Magnetic moments of Mn3Sn3GeO8 (P1)

The starting structure is that of Sn6SiO8 (P63mc), with the Sn on one of its sites replaced by Mn, and Si replaced by Ge.

VASP relaxed the atoms and the lattice in PBE+U, with PBE PAW potentials (O, Mn_pv, Ge_d, Sn_d), a 520 eV cutoff, Gaussian smearing of 0.05 eV, U = 3.9 eV on Mn d and 4×4×2 k-points along the computed cell's own vectors. r2SCAN was run once at that geometry, with no U, from the same starting spins. The spins are collinear and spin–orbit coupling is left out, so no moment has an orbital part. An atom's moment is the part within a sphere round it, so the atoms' moments needn't add up to the cell's. In a test, such moments on V to Ni lay typically 0.2 to 0.4 μB from measured ordered moments. In a test, a search of spin orders like the one below ended with antiparallel spins for three in four known antiferromagnets, and with parallel ones for seven in eight ferromagnets.

Computing times, on virtual CPUs of a shared server
Method | k-points | Work | Runs | Total CPU time
PBE+U (VASP) | 4×4×2 | 1 cell of 30 atoms, relaxed | 36 | 46 h
r2SCAN (VASP) | 4×4×2 | 1 cell of 30 atoms, fixed geometry | 1 | 2.7 h
A total includes any relaxation, mostly from another method's geometry, and further runs for band edges, spin states, other properties or references, whose cells and meshes can differ.

A machine-learned potential finds that the relaxed structure, once disturbed, distorts and gains about 19 meV per atom or more. The PBE+U formation energy is against the pure elements, each relaxed by the same method but with no U on Mn. It includes the fitted corrections of Wang et al. (2021) that the Materials Project uses: −0.687 eV for each O and −1.668 eV for each Mn. In a test on known compounds, such values lay typically 0.05 eV per atom from measured enthalpies, and over 0.18 in one case of ten. It doesn't show whether the crystal is stable against other compounds.

The crystal is triclinic (P1). Its 30-atom cell in fractional coordinates:
a, b, c = 7.276, 7.195, 12.805 Å; α, β, γ = 96.65°, 86.57°, 120.03°
O 0.4771 0.7073 0.9402
O 0.6092 0.9878 0.5812
O 0.834 0.4132 0.6542
O 0.1985 0.5952 0.5343
O 0.9399 0.2594 0.3783
O 0.7976 0.4264 0.0337
O 0.1595 0.6023 0.1575
O 0.0574 0.3244 0.8859
O 0.5203 0.2164 0.4338
O 0.6473 0.3318 0.2376
O 0.3584 0.6801 0.7391
O 0.3866 0.4008 0.0928
O 0.0912 0.7736 0.9111
O 0.4159 0.009 0.0707
O 0.5805 0.5678 0.5744
O 0.9162 0.6792 0.416
Mn 0.5287 0.2425 0.5969
Mn 0.074 0.757 0.0679
Mn 0.9233 0.2505 0.5387
Mn 0.4708 0.7393 0.1037
Mn 0.0768 0.3489 0.0451
Mn 0.9262 0.6617 0.571
Ge 0.4428 0.7152 0.6047
Ge 0.5551 0.294 0.1055
Sn 0.3663 0.4409 0.8246
Sn 0.1491 0.5968 0.3486
Sn 0.5881 0.5163 0.3786
Sn 0.6353 0.0739 0.3145
Sn 0.4193 0.9358 0.876
Sn 0.8544 0.4525 0.849

Spin moments in μB, in the same order of atoms:
PBE+U: −0.03 0.02 0.03 0.00 0.01 0.00 −0.03 −0.01 0.03 0.00 0.00 −0.02 0.01 0.00 −0.01 −0.01 4.56 4.54 4.57 −4.56 −4.56 −4.53 0.01 −0.01 −0.01 0.00 0.00 0.02 0.00 0.00
r2SCAN: −0.05 0.04 0.05 0.00 0.03 0.00 −0.05 −0.03 0.04 0.00 0.00 −0.04 0.03 0.01 −0.01 −0.03 4.44 4.41 4.46 −4.45 −4.45 −4.40 0.01 −0.01 −0.01 0.00 0.00 0.01 0.00 0.00

Net spin moment of the 30-atom cell: PBE+U gives 0.00 μB, r2SCAN gives 0.00 μB
Formation energy: PBE+U gives −1.663 eV/atom
Volume: PBE+U gives 19.22 Å³ per atom

In PBE+U the state given has antiparallel spins that cancel, and a gap at the computed k-points. Its spins started with sizes of 5 μB on Mn. The crystal was first relaxed from a start with parallel spins, and two other patterns of signs were then tried at that geometry. The lower lay 14 meV per atom of Mn below the first state, so it was relaxed in its turn and is the one given. The first had parallel spins, with a net moment of 30.00 μB for this cell. An order that wasn't tried may lie lower. The relaxation kept the symmetry of the atoms and their starting spins. Any distortions of under 0.02 Å were then averaged out. The crystal started in the space group P63mc and ended in P1. That change may belong to this one state at 0 K, and need not be seen in a sample.